Trigonal Rb3CrO3F3 from first principles

This crystal was derived from Na3MoO3F3 (R3) by replacing Na by Rb, then replacing Mo by Cr.

How was it computed?
Our DFT code relaxed the cell in HSE06, with our DFT code's soft PAW datasets, plane waves to 420 eV, Gaussian smearing of 0.02 eV. A copy was also relaxed with r2SCAN (our DFT code) and the machine-learned potential CHGNet 0.3.0+D3(BJ).

Computing times, on virtual CPUs of a shared AMD EPYC server
Method | k-points | One run
HSE06 (our DFT code) | 5×5×5 | 93 s on 2 CPUs
r2SCAN (our DFT code) | 5×5×5 | 46 s on 1 CPU
mBJ (VASP) | 5×5×5 | not given
TASK (VASP) | 5×5×5 | not given
HISS (our DFT code) | 3×3×3 | 55 s on 1 CPU
HSE06+BSE (VASP) | 5×5×5 | not given
CHGNet 0.3.0+D3(BJ) | n/a | under 1 s on 1 CPU
One run is the wall time to compute the 10-atom cell from scratch, at fixed geometry with those k-points, plus any analysis of its bands, orbitals and charges, which differs between methods. Semilocal runs correct the energies, forces and stresses of HISS (our DFT code) for a coarse k-mesh, and a single run's time leaves them out. The time of a method with +BSE in its name includes its semilocal bands and screening, but not the run whose gap it borrows.

The properties listed below are for a state with no moment on Cr.

Where are the atoms?
The crystal is trigonal (R3). Its primitive cell in POSCAR format:
Rb3CrO3F3
1.0
0 3.701 -5.1425
3.2052 -1.8505 -5.1425
-3.2052 -1.8505 -5.1425
O F Rb Cr
3 3 3 1
Direct
0.0367 0.1421 0.4741
0.1421 0.4741 0.0367
0.4741 0.0367 0.1421
0.4232 0.0954 0.5445
0.0954 0.5445 0.4232
0.5445 0.4232 0.0954
0.0194 0.0194 0.0194
0.7718 0.7718 0.7718
0.5107 0.5107 0.5107
0.2614 0.2614 0.2614

What does the calculation predict?
Band gap (eV): HSE06 gives 4.15, r2SCAN gives 2.79
Formation energy (eV/atom): HSE06 gives −2.154, r2SCAN gives −2.424
Volume per atom (Å³): HSE06 gives 18.30, r2SCAN gives 17.81, CHGNet 0.3.0+D3(BJ) gives 18.41
Harmonic-mean electron mass (m_e): r2SCAN gives 3.337

In HSE06 the gap is nearly direct. TASK in the program VASP disagrees on the harmonic-mean electron mass, giving 5.259 m_e. TASK in the program GPAW has no result, as it didn't converge within the allowed steps. Excitons were added by the Bethe-Salpeter equation (HSE06+BSE, in VASP), on r2SCAN bands moved rigidly to the gap of HSE06. In tests, such excitons' binding energies lay 10 to 90% above those of published calculations. The ions are held still. In a polar crystal their screening weakens the real binding, at times severalfold if it is well under 1 eV. HSE06's gap is often 1 to 3 eV too narrow in a wide-gap crystal, and about 1 eV in a thin film, which puts the excitons too low by as much, and an index up to 15% too high. In HSE06+BSE, the lowest direct exciton's binding energy is 3.79 eV and the lowest bright exciton's energy is 2.74 eV. The binding energy counts from the smallest direct gap, and that exciton is dark or weak.

What is known of its stability?
At 0 K, HSE06 finds no imaginary vibration at the zone centre, though CHGNet 0.3.0+D3(BJ) finds almost no stiffness against one strain.